Magnetic moments of CoNiZn2O4 (C2/m)

The starting structure is that of Li2CrFeO4 (C2/m), with Fe replaced by Co, Cr replaced by Ni, and Li replaced by Zn.

VASP relaxed the atoms and the lattice in PBE+U, with PBE PAW potentials (O, Co, Ni_pv, Zn), a 520 eV cutoff, Gaussian smearing of 0.05 eV, U = 3.32 eV on Co d, U = 6.2 eV on Ni d and 7×4×7 k-points along the computed cell's own vectors. r2SCAN was run once at that geometry, with no U, from the same starting spins. The spins are collinear and spin–orbit coupling is left out, so no moment has an orbital part. An atom's moment is the part within a sphere round it, so the atoms' moments needn't add up to the cell's. In a test, such moments on V to Ni lay typically 0.2 to 0.4 μB from measured ordered moments. In a test, a search of spin orders like the one below ended with antiparallel spins for three in four known antiferromagnets, and with parallel ones for seven in eight ferromagnets.

Computing times, on virtual CPUs of a shared server
Method | k-points | Work | Runs | Total CPU time
PBE+U (VASP) | 7×4×7 | 1 cell of 16 atoms, relaxed | 6 | 7 h
r2SCAN (VASP) | 7×4×7 | 1 cell of 16 atoms, fixed geometry | 1 | 1.7 h
A total includes any relaxation, mostly from another method's geometry, and further runs for band edges, spin states, other properties or references, whose cells and meshes can differ.

The PBE+U formation energy is against the pure elements, each relaxed by the same method but with no U on Co or Ni. It includes the fitted corrections of Wang et al. (2021) that the Materials Project uses: −0.687 eV for each O, −1.638 eV for each Co and −2.541 eV for each Ni. In a test on known compounds, such values lay typically 0.05 eV per atom from measured enthalpies, and over 0.18 in one case of ten. It doesn't show whether the crystal is stable against other compounds.

The crystal is monoclinic (C2/m). Its 16-atom cell in JSON:
{"lattice_angstrom": [[0.0, 3.0381, 0.0], [-0.4844, 0.0, 5.2312], [9.9752, -1.519, 0.0253]], "species": ["O", "O", "O", "O", "O", "O", "O", "O", "Co", "Co", "Ni", "Ni", "Zn", "Zn", "Zn", "Zn"], "fractional": [[0.0635, 0.687, 0.1269], [0.8131, 0.9358, 0.6263], [0.4365, 0.8102, 0.873], [0.3138, 0.4411, 0.6276], [0.6862, 0.5589, 0.3724], [0.1869, 0.0642, 0.3737], [0.9365, 0.313, 0.8731], [0.5635, 0.1898, 0.127], [0.6251, 0.8751, 0.2502], [0.3749, 0.1249, 0.7498], [0.1249, 0.3748, 0.2499], [0.8751, 0.6252, 0.7501], [0.0, 0.0, 0.0], [0.2496, 0.7495, 0.4993], [0.5, 0.5, 0.0], [0.7504, 0.2505, 0.5007]]}

Spin moments in μB, in the same order of atoms:
PBE+U: 0.09 −0.09 −0.08 −0.08 0.08 0.09 −0.09 0.08 2.70 −2.70 1.77 −1.77 0.00 0.00 0.00 0.00
r2SCAN: 0.12 −0.12 −0.12 −0.12 0.12 0.12 −0.12 0.12 2.66 −2.66 1.65 −1.65 0.00 0.00 0.00 0.00

Net spin moment of the 16-atom cell: PBE+U gives 0.00 μB, r2SCAN gives 0.00 μB
Formation energy: PBE+U gives −1.432 eV/atom
Volume: PBE+U gives 9.91 Å³ per atom

In PBE+U the state given has antiparallel spins that cancel, and a gap at the computed k-points. Its spins started with sizes of 4 μB on Co and 3 μB on Ni. The crystal was first relaxed from a start with parallel spins, and two other patterns of signs were then tried at that geometry. The lower lay 6 meV per atom of Co or Ni below the first state, so it was relaxed in its turn and is the one given. The first had parallel spins, with a net moment of 10.00 μB for this cell. So small a difference leaves the true order open. The relaxation kept the symmetry of the atoms and their starting spins. Any distortions of under 0.02 Å were then averaged out.